Relaxed structures: SrNiGe2

In SrNiGe2, every Ge atom was replaced by Si, Ga or Pb. Each began in the structure of SrNiGe2, and the atoms and the lattice relaxed within its symmetry.

SrNiSi2 (Cmcm), relaxed in PBEsol (VASP):
{"group": "Cmcm", "cell": {"a": 4.236, "b": 16.792, "c": 4.012}, "sites": [["Ni", "4c", 0, 0.319, 0.25], ["Si", "4c", 0, 0.2499, 0.75], ["Si", "4c", 0, 0.4583, 0.25], ["Sr", "4c", 0, 0.1076, 0.25]]}

SrNiGa2 (Cmcm), relaxed in PBEsol (VASP):
{"group": "Cmcm", "cell": {"a": 4.328, "b": 17.008, "c": 4.321}, "sites": [["Ga", "4c", 0, 0.2492, 0.75], ["Ga", "4c", 0, 0.4559, 0.25], ["Ni", "4c", 0, 0.3158, 0.25], ["Sr", "4c", 0, 0.1079, 0.25]]}

SrNiPb2 (Cmcm), relaxed in PBEsol (VASP):
{"group": "Cmcm", "cell": {"a": 4.722, "b": 18.611, "c": 4.734}, "sites": [["Ni", "4c", 0, 0.3149, 0.25], ["Pb", "4c", 0, 0.2515, 0.75], ["Pb", "4c", 0, 0.4505, 0.25], ["Sr", "4c", 0, 0.1092, 0.25]]}

SrNiSi2 (Cmcm), held on the lattice of SrNiGe2, relaxed in r2SCAN (VASP):
{"group": "Cmcm", "cell": {"a": 4.405, "b": 17.155, "c": 4.179}, "sites": [["Ni", "4c", 0, 0.3165, 0.75], ["Si", "4c", 0, 0.2513, 0.25], ["Si", "4c", 0, 0.4581, 0.75], ["Sr", "4c", 0, 0.108, 0.75]]}

SrNiSi2 (Cmcm), held on the lattice of SrNiGe2, relaxed in PBEsol (VASP):
{"group": "Cmcm", "cell": {"a": 4.349, "b": 17.04, "c": 4.164}, "sites": [["Ni", "4c", 0, 0.3169, 0.25], ["Si", "4c", 0, 0.2507, 0.75], ["Si", "4c", 0, 0.4576, 0.25], ["Sr", "4c", 0, 0.108, 0.25]]}
